Relaxed structures: BaAg2Ga

Films of BaAg2Ga with (11-20) faces were cut to different thicknesses. Each has the bulk's composition, and bare surfaces. Indices refer to the conventional cell of the ordered crystal (R-3m). The in-plane lattice was held at the bulk's, and all atoms relaxed.

The (11-20) surface of BaAg2Ga (R-3m), 4.6 Å film, relaxed in PBEsol (VASP):
8
Lattice="7.7617 0.0006 0 -2.3794 5.8046 0 0 0 15.2851" pbc="T T F"
Ag 5.244 0.605 6.468
Ag 0.138 5.2 6.468
Ba 2.691 2.903 6.569
Ga -1.19 2.902 6.693
Ga 3.881 0 8.592
Ba 0 0 8.716
Ag 5.209 2.298 8.817
Ag 0.174 3.507 8.817

The (11-20) surface of BaAg2Ga (R-3m), 6.9 Å film, relaxed in PBEsol (VASP):
12
Lattice="7.7617 0.0006 0 -2.3794 5.8046 0 0 0 17.5703" pbc="T T F"
Ba 2.691 2.903 6.4
Ag 5.126 0.662 6.502
Ag 0.257 5.144 6.502
Ga -1.19 2.902 6.606
Ba 0 0 8.785
Ga 3.881 0 8.785
Ag 5.16 2.375 8.785
Ag 0.223 3.431 8.785
Ga -1.19 2.902 10.965
Ag 5.126 0.662 11.068
Ag 0.257 5.144 11.068
Ba 2.691 2.903 11.17

The (11-20) surface of BaAg2Ga (R-3m), 9.1 Å film, relaxed in PBEsol (VASP):
16
Lattice="7.7617 0.0006 0 -2.3794 5.8046 0 0 0 19.8554" pbc="T T F"
Ba 2.691 2.903 6.438
Ag 5.136 0.687 6.546
Ag 0.247 5.118 6.546
Ga -1.19 2.902 6.566
Ba 0 0 8.737
Ga 3.881 0 8.771
Ag 5.24 2.344 8.829
Ag 0.142 3.461 8.829
Ag 5.213 0.559 11.026
Ag 0.169 5.246 11.026
Ga -1.19 2.902 11.084
Ba 2.691 2.903 11.118
Ga 3.881 0 13.289
Ag 5.317 2.216 13.309
Ag 0.065 3.589 13.309
Ba 0 0 13.418
